Relaxed structures: InGaAlBSb4

In InGaAlBSb4, one Ga atom in 4 was replaced by Si, Ge or Pb. All runs used one cell of 32 atoms, in which the atoms and the lattice relaxed.

InGaAlBSb4 (Cm), relaxed in r2SCAN:
{"group": "Cm", "cell": {"a": 15.961, "b": 4.24, "c": 7.37, "beta": 117.49}, "sites": [["Al", "2a", 0.0055, 0, 0.6667], ["B", "2a", 0.2488, 0.5, 0.0897], ["Ga", "2a", 0.2532, 0, 0.5849], ["In", "2a", 0.4977, 0, 0.1668], ["Sb", "2a", 0.195, 0.5, 0.3385], ["Sb", "2a", 0.1977, 0, 0.8867], ["Sb", "2a", 0.4143, 0.5, 0.2611], ["Sb", "2a", 0.4379, 0, 0.7559]]}

Si substituting for Ga in InGaAlBSb4 (Cm), 1 in 4, relaxed in r2SCAN:
32
Lattice="0 8.495 0 3.4499 4.2475 -6.5442 -12.4701 4.2475 -6.5552" pbc="T T T"
Sb -7.065 10.606 -10.897
Sb -7.065 14.879 -10.897
Si -7.04 8.495 -9.304
Ga -7.004 12.743 -9.236
Al -3.277 6.378 -8.738
Al -11.225 8.495 -8.734
Al -3.277 10.612 -8.738
Al -11.235 12.743 -8.725
Sb -4.713 8.495 -8.183
Sb -4.635 12.743 -8.143
Sb -0.975 6.384 -7.279
Sb -8.922 8.495 -7.254
Sb -0.975 10.606 -7.279
Sb -8.936 12.743 -7.271
B -0.873 4.248 -5.971
B -8.795 6.325 -5.96
B -0.85 8.495 -5.964
B -8.795 10.665 -5.96
In -5.101 4.248 -5.457
In 2.822 6.354 -5.462
In -5.149 8.495 -5.474
In 2.822 10.636 -5.462
Sb 1.174 4.248 -4.828
Sb -6.758 6.354 -4.835
Sb 1.206 8.495 -4.821
Sb -6.758 10.636 -4.835
Sb -2.574 8.495 -4.351
Sb -2.557 4.248 -4.326
Ga -2.513 2.119 -2.725
Ga -2.513 6.376 -2.725
Sb -0.143 2.126 -1.599
Sb -0.143 6.369 -1.599

Si substituting for Ga in InGaAlBSb4 (Cm), 1 in 4, relaxed in PBE:
32
Lattice="0 8.5548 0 3.488 4.2774 -6.6128 -12.5658 4.2774 -6.6018" pbc="T T T"
Sb -7.102 10.676 -11.006
Sb -7.102 14.988 -11.006
Si -7.092 8.555 -9.394
Ga -7.061 12.832 -9.319
Al -3.284 6.425 -8.815
Al -11.293 8.555 -8.798
Al -3.284 10.685 -8.815
Al -11.309 12.832 -8.787
Sb -4.741 8.555 -8.27
Sb -4.656 12.832 -8.228
Sb -0.972 6.43 -7.329
Sb -8.978 8.555 -7.293
Sb -0.972 10.68 -7.329
Sb -8.999 12.832 -7.303
B -0.875 4.277 -6.02
B -8.864 6.366 -5.993
B -0.849 8.555 -6.011
B -8.864 10.743 -5.993
In -5.14 4.277 -5.52
In 2.851 6.397 -5.529
In -5.194 8.555 -5.538
In 2.851 10.713 -5.529
Sb 1.179 4.277 -4.871
Sb -6.817 6.397 -4.867
Sb 1.215 8.555 -4.862
Sb -6.817 10.713 -4.867
Sb -2.567 4.277 -4.38
Sb -2.586 8.555 -4.408
Ga -2.537 2.133 -2.752
Ga -2.537 6.422 -2.752
Sb -0.136 2.142 -1.621
Sb -0.136 6.412 -1.621

Ge substituting for Ga in InGaAlBSb4 (Cm), 1 in 4, relaxed in r2SCAN:
32
Lattice="0 8.4959 0 3.4602 4.2479 -6.5633 -12.4874 4.2479 -6.564" pbc="T T T"
Sb -7.071 10.653 -10.949
Sb -7.071 14.835 -10.949
Ge -7.066 8.496 -9.319
Ga -7.005 12.744 -9.262
Al -3.267 6.365 -8.756
Al -3.267 10.627 -8.756
Al -11.237 12.744 -8.752
Al -11.268 8.496 -8.726
Sb -4.666 8.496 -8.194
Sb -4.645 12.744 -8.15
Sb -0.964 6.378 -7.297
Sb -0.964 10.614 -7.297
Sb -8.936 12.744 -7.291
Sb -8.986 8.496 -7.217
B -0.858 4.248 -5.974
B -8.807 6.36 -5.965
B -0.849 8.496 -5.979
B -8.807 10.632 -5.965
In -5.118 4.248 -5.462
In 2.83 6.359 -5.487
In -5.14 8.496 -5.499
In 2.83 10.633 -5.487
Sb 1.192 4.248 -4.82
Sb -6.766 6.371 -4.841
Sb 1.209 8.496 -4.842
Sb -6.766 10.621 -4.841
Sb -2.574 8.496 -4.364
Sb -2.559 4.248 -4.337
Ga -2.519 2.117 -2.736
Ga -2.519 6.379 -2.736
Sb -0.152 2.111 -1.608
Sb -0.152 6.385 -1.608

Ge substituting for Ga in InGaAlBSb4 (Cm), 1 in 4, relaxed in PBE:
32
Lattice="0 8.5609 0 3.4956 4.2804 -6.6316 -12.5837 4.2804 -6.6156" pbc="T T T"
Sb -7.112 10.735 -11.064
Sb -7.112 14.948 -11.064
Ge -7.125 8.561 -9.408
Ga -7.065 12.841 -9.348
Al -3.273 6.414 -8.837
Al -11.342 8.561 -8.792
Al -3.273 10.707 -8.837
Al -11.308 12.841 -8.821
Sb -4.688 8.561 -8.288
Sb -4.666 12.841 -8.242
Sb -0.963 6.427 -7.345
Sb -9.053 8.561 -7.254
Sb -0.963 10.695 -7.345
Sb -9 12.841 -7.326
B -0.862 4.28 -6.021
B -8.875 6.41 -6.003
B -0.851 8.561 -6.026
B -8.875 10.712 -6.003
In 2.855 6.406 -5.555
In -5.18 8.561 -5.57
In 2.855 10.716 -5.555
In -5.161 4.28 -5.533
Sb 1.194 4.28 -4.86
Sb -6.822 6.42 -4.878
Sb 1.214 8.561 -4.885
Sb -6.822 10.702 -4.878
Sb -2.576 4.28 -4.393
Sb -2.587 8.561 -4.419
Ga -2.544 2.134 -2.762
Ga -2.544 6.427 -2.762
Sb -0.146 2.126 -1.631
Sb -0.146 6.435 -1.631

Pb substituting for Ga in InGaAlBSb4 (Cm), 1 in 4, relaxed in r2SCAN:
32
Lattice="0 8.5665 0 3.4707 4.2833 -6.6048 -12.5312 4.2833 -6.6087" pbc="T T T"
Sb -7.124 10.87 -11.097
Sb -7.124 14.83 -11.097
Pb -7.124 8.567 -9.345
Ga -7.045 12.85 -9.313
Al -3.24 6.38 -8.815
Al -11.348 8.567 -8.771
Al -3.24 10.753 -8.815
Al -11.261 12.85 -8.824
Sb -4.498 8.567 -8.176
Sb -4.671 12.85 -8.211
Sb -0.95 6.411 -7.335
Sb -0.95 10.722 -7.335
Sb -8.967 12.85 -7.329
Sb -9.141 8.567 -7.157
B -0.835 4.283 -5.991
B -8.842 6.45 -6
B -0.869 8.567 -6.011
B -8.842 10.684 -6
In 2.812 6.433 -5.563
In 2.812 10.7 -5.563
In -5.153 4.283 -5.512
In -5.146 8.567 -5.516
Sb -6.788 6.433 -4.877
Sb 1.193 8.567 -4.884
Sb -6.788 10.7 -4.877
Sb 1.229 4.283 -4.833
Sb -2.575 4.283 -4.37
Sb -2.583 8.567 -4.374
Ga -2.529 2.137 -2.762
Ga -2.529 6.43 -2.762
Sb -0.156 2.113 -1.643
Sb -0.156 6.454 -1.643

Pb substituting for Ga in InGaAlBSb4 (Cm), 1 in 4, relaxed in PBE:
32
Lattice="0 8.6294 0 3.5067 4.3147 -6.6767 -12.623 4.3147 -6.6607" pbc="T T T"
Sb -7.16 10.967 -11.222
Sb -7.16 14.921 -11.222
Pb -7.202 8.629 -9.456
Ga -7.097 12.944 -9.387
Al -3.247 6.436 -8.894
Al -3.247 10.823 -8.894
Al -11.32 12.944 -8.895
Al -11.417 8.629 -8.837
Sb -4.542 8.629 -8.275
Sb -4.682 12.944 -8.301
Sb -0.947 6.461 -7.384
Sb -0.947 10.798 -7.384
Sb -9.025 12.944 -7.359
Sb -9.202 8.629 -7.192
B -0.869 8.629 -6.059
B -0.836 4.315 -6.04
B -8.9 6.498 -6.038
B -8.9 10.761 -6.038
In -5.192 4.315 -5.582
In 2.838 6.48 -5.641
In -5.182 8.629 -5.587
In 2.838 10.779 -5.641
Sb 1.234 4.315 -4.877
Sb -6.84 6.481 -4.909
Sb 1.202 8.629 -4.929
Sb -6.84 10.778 -4.909
Sb -2.587 4.315 -4.429
Sb -2.594 8.629 -4.432
Ga -2.554 2.154 -2.79
Ga -2.554 6.476 -2.79
Sb -0.148 2.125 -1.672
Sb -0.148 6.505 -1.672
